Relaxed structures: PdCuGaO4

In PdCuGaO4, one Pd atom in 4 was replaced by Co or Sn. All runs used one cell of 28 atoms, in which the atoms and the lattice relaxed.

PdCuGaO4 (Imma), relaxed in r2SCAN:
{"group": "Imma", "cell": {"a": 5.896, "b": 6.053, "c": 8.456}, "sites": [["Cu", "4e", 0, 0.25, 0.6292], ["Ga", "4c", 0.25, 0.25, 0.25], ["O", "8h", 0, 0.03, 0.2405], ["O", "8i", 0.2333, 0.25, 0.0126], ["Pd", "4a", 0, 0, 0]]}

PdCuGaO4 (Imma), relaxed in PBEsol:
{"group": "Imma", "cell": {"a": 5.889, "b": 6.036, "c": 8.438}, "sites": [["Cu", "4e", 0, 0.25, 0.6297], ["Ga", "4c", 0.25, 0.25, 0.25], ["O", "8h", 0, 0.0282, 0.2402], ["O", "8i", 0.233, 0.25, 0.0113], ["Pd", "4a", 0, 0, 0]]}

PdCuGaO4 (Imma), relaxed in r2SCAN+rVV10:
{"group": "Imma", "cell": {"a": 5.876, "b": 6.031, "c": 8.431}, "sites": [["Cu", "4e", 0, 0.25, 0.6296], ["Ga", "4c", 0.25, 0.25, 0.25], ["O", "8h", 0, 0.0294, 0.2408], ["O", "8i", 0.234, 0.25, 0.0125], ["Pd", "4a", 0, 0, 0]]}

PdCuGaO4 (Imma), relaxed in CAM-B3LYP:
{"group": "Imma", "cell": {"a": 5.912, "b": 6.049, "c": 8.498}, "sites": [["Cu", "4e", 0, 0.25, 0.6343], ["Ga", "4c", 0.25, 0.25, 0.25], ["O", "8h", 0, 0.0333, 0.2343], ["O", "8i", 0.2212, 0.25, 0.0137], ["Pd", "4a", 0, 0, 0]]}

PdCuGaO4 (Imma), relaxed in HSE06:
{"group": "Imma", "cell": {"a": 5.907, "b": 6.048, "c": 8.475}, "sites": [["Cu", "4e", 0, 0.25, 0.6323], ["Ga", "4c", 0.25, 0.25, 0.25], ["O", "8h", 0, 0.0322, 0.2359], ["O", "8i", 0.2237, 0.25, 0.0129], ["Pd", "4a", 0, 0, 0]]}

Co substituting for Pd in PdCuGaO4 (Imma), 1 in 4, spin-polarized, relaxed in r2SCAN:
{"group": "P2/m", "cell": {"a": 5.973, "b": 5.908, "c": 8.348, "beta": 91.26}, "sites": [["Co", "1d", 0.5, 0, 0], ["Cu", "2m", 0.254, 0, 0.3693], ["Cu", "2n", 0.2434, 0.5, 0.1244], ["Ga", "4o", 0.2581, 0.2475, 0.7551], ["O", "2m", 0.0314, 0, 0.7581], ["O", "2m", 0.4766, 0, 0.7697], ["O", "2n", 0.0365, 0.5, 0.7438], ["O", "2n", 0.4778, 0.5, 0.7437], ["O", "4o", 0.2509, 0.2661, 0.5137], ["O", "4o", 0.262, 0.2206, 0.9917], ["Pd", "1a", 0, 0, 0], ["Pd", "1f", 0, 0.5, 0.5], ["Pd", "1h", 0.5, 0.5, 0.5]]}

Co substituting for Pd in PdCuGaO4 (Imma), 1 in 4, spin-polarized, relaxed in PBEsol:
{"group": "P2/m", "cell": {"a": 5.955, "b": 5.887, "c": 8.355, "beta": 91.04}, "sites": [["Co", "1d", 0.5, 0, 0], ["Cu", "2m", 0.2532, 0, 0.3685], ["Cu", "2n", 0.2434, 0.5, 0.1243], ["Ga", "4o", 0.2578, 0.2482, 0.7549], ["O", "2m", 0.031, 0, 0.7586], ["O", "2m", 0.4799, 0, 0.7715], ["O", "2n", 0.0329, 0.5, 0.7433], ["O", "2n", 0.4782, 0.5, 0.7421], ["O", "4o", 0.2511, 0.2657, 0.5125], ["O", "4o", 0.2634, 0.221, 0.9927], ["Pd", "1a", 0, 0, 0], ["Pd", "1f", 0, 0.5, 0.5], ["Pd", "1h", 0.5, 0.5, 0.5]]}

Co substituting for Pd in PdCuGaO4 (Imma), 1 in 4, spin-polarized, relaxed in r2SCAN+rVV10:
{"group": "P2/m", "cell": {"a": 5.955, "b": 5.891, "c": 8.316, "beta": 91.28}, "sites": [["Co", "1d", 0.5, 0, 0], ["Cu", "2m", 0.2542, 0, 0.3693], ["Cu", "2n", 0.2425, 0.5, 0.1245], ["Ga", "4o", 0.2583, 0.2476, 0.7552], ["O", "2m", 0.0312, 0, 0.7577], ["O", "2m", 0.4772, 0, 0.7695], ["O", "2n", 0.0361, 0.5, 0.7443], ["O", "2n", 0.4782, 0.5, 0.7441], ["O", "4o", 0.2509, 0.2655, 0.5134], ["O", "4o", 0.2621, 0.221, 0.9922], ["Pd", "1a", 0, 0, 0], ["Pd", "1f", 0, 0.5, 0.5], ["Pd", "1h", 0.5, 0.5, 0.5]]}

Co substituting for Pd in PdCuGaO4 (Imma), 1 in 4, spin-polarized, relaxed in HSE06:
{"group": "P2/m", "cell": {"a": 5.968, "b": 5.929, "c": 8.345, "beta": 91.57}, "sites": [["Co", "1d", 0.5, 0, 0], ["Cu", "2m", 0.2562, 0, 0.3709], ["Cu", "2n", 0.2403, 0.5, 0.1236], ["Ga", "4o", 0.2587, 0.2458, 0.7543], ["O", "2m", 0.033, 0, 0.7622], ["O", "2m", 0.4727, 0, 0.7715], ["O", "2n", 0.0404, 0.5, 0.7396], ["O", "2n", 0.4813, 0.5, 0.741], ["O", "4o", 0.2509, 0.2757, 0.5142], ["O", "4o", 0.2579, 0.2161, 0.9919], ["Pd", "1a", 0, 0, 0], ["Pd", "1f", 0, 0.5, 0.5], ["Pd", "1h", 0.5, 0.5, 0.5]]}

Sn substituting for Pd in PdCuGaO4 (Imma), 1 in 4, relaxed in r2SCAN:
{"group": "P2/m", "cell": {"a": 6.103, "b": 5.916, "c": 8.504, "beta": 90.4}, "sites": [["Cu", "2m", 0.2413, 0, 0.6228], ["Cu", "2n", 0.2541, 0.5, 0.8599], ["Ga", "4o", 0.2458, 0.2511, 0.2514], ["O", "2m", 0.0298, 0, 0.2402], ["O", "2m", 0.4681, 0, 0.2418], ["O", "2n", 0.0285, 0.5, 0.2604], ["O", "2n", 0.4656, 0.5, 0.2591], ["O", "4o", 0.2482, 0.2354, 0.0134], ["O", "4o", 0.2492, 0.2676, 0.4865], ["Pd", "1a", 0, 0, 0], ["Pd", "1f", 0, 0.5, 0.5], ["Pd", "1h", 0.5, 0.5, 0.5], ["Sn", "1d", 0.5, 0, 0]]}

Sn substituting for Pd in PdCuGaO4 (Imma), 1 in 4, relaxed in PBEsol:
{"group": "P2/m", "cell": {"a": 6.086, "b": 5.91, "c": 8.492, "beta": 90.44}, "sites": [["Cu", "2m", 0.2416, 0, 0.6233], ["Cu", "2n", 0.2543, 0.5, 0.8598], ["Ga", "4o", 0.2453, 0.2511, 0.2517], ["O", "2m", 0.0275, 0, 0.24], ["O", "2m", 0.4694, 0, 0.2434], ["O", "2n", 0.0262, 0.5, 0.2613], ["O", "2n", 0.4673, 0.5, 0.2596], ["O", "4o", 0.2464, 0.2367, 0.0125], ["O", "4o", 0.249, 0.2683, 0.4879], ["Pd", "1a", 0, 0, 0], ["Pd", "1f", 0, 0.5, 0.5], ["Pd", "1h", 0.5, 0.5, 0.5], ["Sn", "1d", 0.5, 0, 0]]}

Sn substituting for Pd in PdCuGaO4 (Imma), 1 in 4, relaxed in r2SCAN+rVV10:
{"group": "P2/m", "cell": {"a": 6.084, "b": 5.895, "c": 8.476, "beta": 90.44}, "sites": [["Cu", "2m", 0.2419, 0, 0.6237], ["Cu", "2n", 0.2543, 0.5, 0.8597], ["Ga", "4o", 0.2456, 0.2511, 0.2515], ["O", "2m", 0.029, 0, 0.2406], ["O", "2m", 0.4685, 0, 0.2423], ["O", "2n", 0.0278, 0.5, 0.2601], ["O", "2n", 0.4659, 0.5, 0.2588], ["O", "4o", 0.2481, 0.2362, 0.0132], ["O", "4o", 0.2492, 0.2671, 0.4868], ["Pd", "1a", 0, 0, 0], ["Pd", "1f", 0, 0.5, 0.5], ["Pd", "1h", 0.5, 0.5, 0.5], ["Sn", "1d", 0.5, 0, 0]]}

Sn substituting for Pd in PdCuGaO4 (Imma), 1 in 4, relaxed in CAM-B3LYP:
{"group": "P2/m", "cell": {"a": 6.103, "b": 5.929, "c": 8.543, "beta": 90.54}, "sites": [["Cu", "2m", 0.2457, 0, 0.6288], ["Cu", "2n", 0.2537, 0.5, 0.8574], ["Ga", "4o", 0.2455, 0.2507, 0.2515], ["O", "2m", 0.0319, 0, 0.2339], ["O", "2m", 0.4628, 0, 0.2392], ["O", "2n", 0.0319, 0.5, 0.2674], ["O", "2n", 0.463, 0.5, 0.2658], ["O", "4o", 0.2426, 0.2263, 0.0152], ["O", "4o", 0.2494, 0.2804, 0.4864], ["Pd", "1a", 0, 0, 0], ["Pd", "1f", 0, 0.5, 0.5], ["Pd", "1h", 0.5, 0.5, 0.5], ["Sn", "1d", 0.5, 0, 0]]}

Sn substituting for Pd in PdCuGaO4 (Imma), 1 in 4, relaxed in HSE06:
{"group": "P2/m", "cell": {"a": 6.1, "b": 5.924, "c": 8.524, "beta": 90.53}, "sites": [["Cu", "2m", 0.2439, 0, 0.6261], ["Cu", "2n", 0.2549, 0.5, 0.8577], ["Ga", "4o", 0.2454, 0.2509, 0.2515], ["O", "2m", 0.031, 0, 0.2351], ["O", "2m", 0.4644, 0, 0.2401], ["O", "2n", 0.0306, 0.5, 0.2659], ["O", "2n", 0.4636, 0.5, 0.2643], ["O", "4o", 0.2434, 0.2284, 0.0144], ["O", "4o", 0.2492, 0.2778, 0.4869], ["Pd", "1a", 0, 0, 0], ["Pd", "1f", 0, 0.5, 0.5], ["Pd", "1h", 0.5, 0.5, 0.5], ["Sn", "1d", 0.5, 0, 0]]}
